Relaxed structures: Zn2HfSnO6

In Zn2HfSnO6, every Hf atom was replaced by Si, Ti or Ge. Each began in the structure of Zn2HfSnO6, and the atoms and the lattice relaxed within its symmetry.

Zn2HfSnO6 (R3), relaxed in HSE06:
{"group": "R3", "cell": {"a": 5.313, "c": 14.142}, "sites": [["Hf", "3a", 0, 0, 0.3535], ["O", "9b", 0.0098, 0.3079, 0.2518], ["O", "9b", 0.0343, 0.6709, 0.4136], ["Sn", "3a", 0, 0, 0.6487], ["Zn", "3a", 0, 0, 0.1378], ["Zn", "3a", 0, 0, 0.8638]]}

Zn2HfSnO6 (R3), relaxed in r2SCAN+rVV10:
{"group": "R3", "cell": {"a": 5.301, "c": 14.009}, "sites": [["Hf", "3a", 0, 0, 0.6452], ["O", "9b", 0.0031, 0.7004, 0.2523], ["O", "9b", 0.0352, 0.3609, 0.4158], ["Sn", "3a", 0, 0, 0.3524], ["Zn", "3a", 0, 0, 0.1365], ["Zn", "3a", 0, 0, 0.8616]]}

Zn2SnSiO6 (R3), relaxed in HSE06:
{"group": "R3", "cell": {"a": 5.055, "c": 13.776}, "sites": [["O", "9b", 0.018, 0.6352, 0.0764], ["O", "9b", 0.0521, 0.3838, 0.9247], ["Si", "3a", 0, 0, 0.3432], ["Sn", "3a", 0, 0, 0.6527], ["Zn", "3a", 0, 0, 0.1314], ["Zn", "3a", 0, 0, 0.8696]]}

Zn2SnSiO6 (R3), relaxed in r2SCAN+rVV10:
{"group": "R3", "cell": {"a": 5.051, "c": 13.623}, "sites": [["O", "9b", 0.0048, 0.2841, 0.7423], ["O", "9b", 0.0498, 0.6994, 0.2554], ["Si", "3a", 0, 0, 0.6558], ["Sn", "3a", 0, 0, 0.3489], ["Zn", "3a", 0, 0, 0.133], ["Zn", "3a", 0, 0, 0.8691]]}

Zn2TiSnO6 (R3), relaxed in HSE06:
{"group": "R3", "cell": {"a": 5.188, "c": 14.033}, "sites": [["O", "9b", 0.0081, 0.6409, 0.9222], ["O", "9b", 0.0401, 0.3683, 0.4142], ["Sn", "3a", 0, 0, 0.352], ["Ti", "3a", 0, 0, 0.6472], ["Zn", "3a", 0, 0, 0.1325], ["Zn", "3a", 0, 0, 0.8593]]}

Zn2TiSnO6 (R3), relaxed in r2SCAN+rVV10:
{"group": "R3", "cell": {"a": 5.181, "c": 13.903}, "sites": [["O", "9b", 0.0103, 0.6431, 0.9207], ["O", "9b", 0.0391, 0.37, 0.4148], ["Sn", "3a", 0, 0, 0.3532], ["Ti", "3a", 0, 0, 0.6462], ["Zn", "3a", 0, 0, 0.1344], ["Zn", "3a", 0, 0, 0.8595]]}

Zn2SnGeO6 (R3), relaxed in HSE06:
{"group": "R3", "cell": {"a": 5.141, "c": 13.94}, "sites": [["Ge", "3a", 0, 0, 0.3456], ["O", "9b", 0.0009, 0.6331, 0.0783], ["O", "9b", 0.0028, 0.292, 0.2553], ["Sn", "3a", 0, 0, 0.6518], ["Zn", "3a", 0, 0, 0.1337], ["Zn", "3a", 0, 0, 0.8682]]}

Zn2SnGeO6 (R3), relaxed in PBEsol:
{"group": "R3", "cell": {"a": 5.159, "c": 13.847}, "sites": [["Ge", "3a", 0, 0, 0.6535], ["O", "9b", 0.0009, 0.6337, 0.9201], ["O", "9b", 0.0438, 0.3767, 0.4125], ["Sn", "3a", 0, 0, 0.3493], ["Zn", "3a", 0, 0, 0.1324], ["Zn", "3a", 0, 0, 0.8669]]}

Zn2SnGeO6 (R3), relaxed in r2SCAN+rVV10:
{"group": "R3", "cell": {"a": 5.137, "c": 13.799}, "sites": [["Ge", "3a", 0, 0, 0.3464], ["O", "9b", 0.0003, 0.2903, 0.2547], ["O", "9b", 0.0342, 0.7007, 0.413], ["Sn", "3a", 0, 0, 0.6505], ["Zn", "3a", 0, 0, 0.1335], ["Zn", "3a", 0, 0, 0.8666]]}

Zn2TiSnO6 (R3), held on the lattice of Zn2HfSnO6, relaxed in HSE06:
{"group": "R3", "cell": {"a": 5.313, "c": 14.142}, "sites": [["O", "9b", 0.01, 0.302, 0.2516], ["O", "9b", 0.0288, 0.6923, 0.4072], ["Sn", "3a", 0, 0, 0.6497], ["Ti", "3a", 0, 0, 0.3524], ["Zn", "3a", 0, 0, 0.1403], ["Zn", "3a", 0, 0, 0.8812]]}

Zn2TiSnO6 (R3), held on the lattice of Zn2HfSnO6, relaxed in PBEsol:
{"group": "R3", "cell": {"a": 5.311, "c": 14.046}, "sites": [["O", "9b", 0.0052, 0.6417, 0.9238], ["O", "9b", 0.0409, 0.3688, 0.4156], ["Sn", "3a", 0, 0, 0.3519], ["Ti", "3a", 0, 0, 0.6461], ["Zn", "3a", 0, 0, 0.1243], ["Zn", "3a", 0, 0, 0.8595]]}

Zn2TiSnO6 (R3), held on the lattice of Zn2HfSnO6, relaxed in r2SCAN:
{"group": "R3", "cell": {"a": 5.312, "c": 14.084}, "sites": [["O", "9b", 0.0072, 0.3003, 0.2514], ["O", "9b", 0.0308, 0.6915, 0.4092], ["Sn", "3a", 0, 0, 0.6485], ["Ti", "3a", 0, 0, 0.3535], ["Zn", "3a", 0, 0, 0.1407], ["Zn", "3a", 0, 0, 0.8755]]}

Zn2TiSnO6 (R3), held on the lattice of Zn2HfSnO6, relaxed in r2SCAN+rVV10:
{"group": "R3", "cell": {"a": 5.301, "c": 14.009}, "sites": [["O", "9b", 0.0061, 0.2994, 0.2515], ["O", "9b", 0.0321, 0.6917, 0.4102], ["Sn", "3a", 0, 0, 0.648], ["Ti", "3a", 0, 0, 0.3537], ["Zn", "3a", 0, 0, 0.1404], ["Zn", "3a", 0, 0, 0.8729]]}
